Relaxed structures: Ga4BAs5

In Ga4BAs5, one As atom in 15 (next to 4 Ga) was replaced by Ge, Se or Bi. All runs used one cell of 30 atoms, in which the atoms and the lattice relaxed.

Ga4BAs5 (I-4), relaxed in PBEsol (GPAW):
{"group": "I-4", "cell": {"a": 8.676, "c": 5.517}, "sites": [["As", "2b", 0, 0, 0.5], ["As", "8g", 0.0866, 0.6807, 0.9653], ["B", "2d", 0, 0.5, 0.75], ["Ga", "8g", 0.1023, 0.209, 0.2516]]}

Ge substituting for As (next to 4 Ga) in Ga4BAs5 (I-4), 1 in 15, relaxed in r2SCAN (VASP):
{"group": "I-4", "cell": {"a": 8.681, "c": 16.447}, "sites": [["As", "4e", 0, 0, 0.3335], ["As", "8g", 0.0858, 0.3186, 0.5102], ["As", "8g", 0.0866, 0.3188, 0.1773], ["As", "8g", 0.0884, 0.3179, 0.8441], ["B", "2c", 0, 0.5, 0.25], ["B", "4f", 0, 0.5, 0.5838], ["Ga", "8g", 0.0997, 0.7939, 0.0813], ["Ga", "8g", 0.102, 0.7924, 0.75], ["Ga", "8g", 0.1041, 0.7924, 0.4163], ["Ge", "2a", 0, 0, 0]]}

Ge substituting for As (next to 4 Ga) in Ga4BAs5 (I-4), 1 in 15, relaxed in PBEsol (GPAW):
{"group": "I-4", "cell": {"a": 8.698, "c": 16.488}, "sites": [["As", "4e", 0, 0, 0.3335], ["As", "8g", 0.0847, 0.3197, 0.511], ["As", "8g", 0.0856, 0.3197, 0.1781], ["As", "8g", 0.0876, 0.3188, 0.8449], ["B", "2c", 0, 0.5, 0.25], ["B", "4f", 0, 0.5, 0.5838], ["Ga", "8g", 0.0998, 0.7931, 0.0812], ["Ga", "8g", 0.1022, 0.7915, 0.75], ["Ga", "8g", 0.1045, 0.7916, 0.4163], ["Ge", "2a", 0, 0, 0]]}

Se substituting for As (next to 4 Ga) in Ga4BAs5 (I-4), 1 in 15, relaxed in r2SCAN (VASP):
{"group": "I-4", "cell": {"a": 8.7, "c": 16.611}, "sites": [["As", "4e", 0, 0, 0.3338], ["As", "8g", 0.0856, 0.3191, 0.8438], ["As", "8g", 0.0873, 0.3181, 0.5116], ["As", "8g", 0.0888, 0.3188, 0.178], ["B", "2c", 0, 0.5, 0.25], ["B", "4f", 0, 0.5, 0.5832], ["Ga", "8g", 0.1014, 0.7917, 0.4161], ["Ga", "8g", 0.1023, 0.7925, 0.7487], ["Ga", "8g", 0.1073, 0.7848, 0.0857], ["Se", "2a", 0, 0, 0]]}

Se substituting for As (next to 4 Ga) in Ga4BAs5 (I-4), 1 in 15, relaxed in PBEsol (GPAW):
{"group": "I-4", "cell": {"a": 8.712, "c": 16.656}, "sites": [["As", "4e", 0, 0, 0.3338], ["As", "8g", 0.0843, 0.32, 0.8446], ["As", "8g", 0.0865, 0.319, 0.5125], ["As", "8g", 0.0878, 0.3197, 0.1788], ["B", "2c", 0, 0.5, 0.25], ["B", "4f", 0, 0.5, 0.5831], ["Ga", "8g", 0.1013, 0.7906, 0.4161], ["Ga", "8g", 0.1026, 0.7914, 0.7485], ["Ga", "8g", 0.1072, 0.7846, 0.0855], ["Se", "2a", 0, 0, 0]]}

Bi substituting for As (next to 4 Ga) in Ga4BAs5 (I-4), 1 in 15, relaxed in r2SCAN (VASP):
{"group": "I-4", "cell": {"a": 8.726, "c": 16.628}, "sites": [["As", "4f", 0, 0.5, 0.0837], ["As", "8g", 0.0819, 0.8173, 0.2608], ["As", "8g", 0.0893, 0.8209, 0.9284], ["As", "8g", 0.0903, 0.821, 0.5929], ["B", "2a", 0, 0, 0], ["B", "4e", 0, 0, 0.3332], ["Bi", "2d", 0, 0.5, 0.75], ["Ga", "8g", 0.0993, 0.2934, 0.5004], ["Ga", "8g", 0.1055, 0.2934, 0.1664], ["Ga", "8g", 0.1096, 0.276, 0.8383]]}

Bi substituting for As (next to 4 Ga) in Ga4BAs5 (I-4), 1 in 15, relaxed in PBEsol (GPAW):
{"group": "I-4", "cell": {"a": 8.735, "c": 16.666}, "sites": [["As", "4e", 0, 0, 0.3338], ["As", "8g", 0.0811, 0.3183, 0.5117], ["As", "8g", 0.0885, 0.3218, 0.1792], ["As", "8g", 0.0894, 0.3221, 0.8438], ["B", "2c", 0, 0.5, 0.25], ["B", "4f", 0, 0.5, 0.5833], ["Bi", "2a", 0, 0, 0], ["Ga", "8g", 0.0994, 0.7926, 0.7504], ["Ga", "8g", 0.1054, 0.7922, 0.4165], ["Ga", "8g", 0.1097, 0.7757, 0.088]]}
